Crystal record: Ni2Cu3 (C2/m)

The starting structure is that of Cu (Fm-3m), with 2/5 of the Cu replaced by Ni in one ordered arrangement.

PBEsol: plane-wave DFT (GPAW), gave the structure
MACE-MPA-0: machine-learned potential, relaxed for itself

Computing times, on virtual CPUs of a shared server
Method | k-points | One run
PBEsol (GPAW) | 15×15×15 | 18 min on 8 CPUs
MACE-MPA-0 | n/a | under 1 s on 1 CPU
One run is the wall time to compute the 5-atom cell from scratch, at fixed geometry with those k-points, plus any analysis of its bands, orbitals and charges, which differs between methods.

The density of states is a broadened average over interpolated bands, and can be 20% or more from the value at the Fermi level itself. The spins were started parallel, and another order may lie lower.

The crystal is monoclinic (C2/m). Its primitive cell in POSCAR format:
Ni2Cu3
1.0
0 -2.4967 0
-4.1269 1.2483 0.0082
-1.115 1.2483 -5.3152
Ni Cu
2 3
Direct
0.8965 0.1962 0.5968
0.1035 0.8038 0.4032
0.6963 0.5971 0.7955
0.5 0 0
0.3037 0.4029 0.2045

Property | PBEsol | MACE-MPA-0
Formation energy (eV/atom) | 0.018 | 0.014
Spin moment per atom (μB) | 0.05 | n/a
Volume per atom (Å³) | 10.96 | 11.52
Bulk modulus (GPa) | n/a | 152
Density of states at E_F (states/eV per atom) | 0.78 | n/a

It has no band gap in PBEsol, and the states at the Fermi level are mainly Ni d.

A sample of this composition has been made, with a cell that fits Fm-3m (Das et al., 2021).

At 0 K, MACE-MPA-0 finds no imaginary vibration in a supercell of 80 atoms.